Computed properties of CsNa2P (R-3m)

CsNa2P was built from CsNa2As (Pmmn; itself a constructed crystal) by relaxing it anew from a structure of space group R-3m, then replacing As by P.

We optimised the atoms and lattice with plane-wave PBEsol in VASP, keeping the symmetry. We then ran rMGGAC (VASP) on the result. For comparison we relaxed it with the hybrid HSE06 (VASP) and the machine-learned potential PET-OMat-S.

Computing times, on virtual CPUs of a shared AMD EPYC server
Method | k-points | One run
PBEsol (VASP) | 7×7×7 | 42 s on 1 CPU
rMGGAC (VASP) | 7×7×7 | 24 min on 1 CPU
HSEsol (VASP) | 3×3×3 | 91 s on 2 CPUs
HSE06 (VASP) | 3×3×3 | 2 min on 2 CPUs
PET-OMat-S | n/a | under 1 s on 1 CPU
One run is the wall time to compute the 4-atom cell from scratch, at fixed geometry with those k-points, plus any analysis of its bands, orbitals and charges, which differs between methods. Semilocal runs correct the energies, forces and stresses of HSEsol (VASP) and HSE06 (VASP) for a coarse k-mesh, and a single run's time leaves them out.

A machine-learned potential finds that this structure, once disturbed, distorts and gains at least 15 meV per atom. The formation energy's elemental references include orthorhombic P. rMGGAC is the meta-GGA MGGAC with a revised correlation, which also depends on the kinetic energy density. The HSE06 k-mesh is coarse, which can put its gap about 0.1 eV off.

The crystal is trigonal (R-3m). Its primitive cell in fractional coordinates:
a, b, c = 4.918, 4.918, 6.657 Å; α, β, γ = 111.68°, 111.68°, 60°
Na 0.1972 0.1972 0.5915
Na 0.8028 0.8028 0.4085
P 0.5 0.5 0.5
Cs 0 0 0

At 0 K, PBEsol finds no imaginary vibration at the zone centre, though PET-OMat-S finds it unstable, with imaginary vibration in a supercell of 32 atoms (down to 32i cm⁻¹).

Property | PBEsol | HSE06 | PET-OMat-S | rMGGAC
Band gap (eV) | 0.25 | 0.81 | n/a | 1.06
Formation energy (eV/atom) | −0.257 | −0.293 | −0.267 | n/a
Volume per atom (Å³) | 31.53 | 32.62 | 33.82 | n/a
Bulk modulus (GPa) | 14 | n/a | 13 | n/a
Harmonic-mean electron mass (m_e) | n/a | 0.168 | n/a | 0.249
Harmonic-mean hole mass (m_e) | n/a | 0.42 | n/a | 0.58
Shear modulus (GPa) | 10 | n/a | 8 | n/a
Debye temperature from elasticity (K) | 199 | n/a | 182 | n/a
Highest TO phonon at Γ (cm⁻¹) | 220 | n/a | 211 | n/a

The PBEsol gap is so narrow that the bands may be crossed or inverted.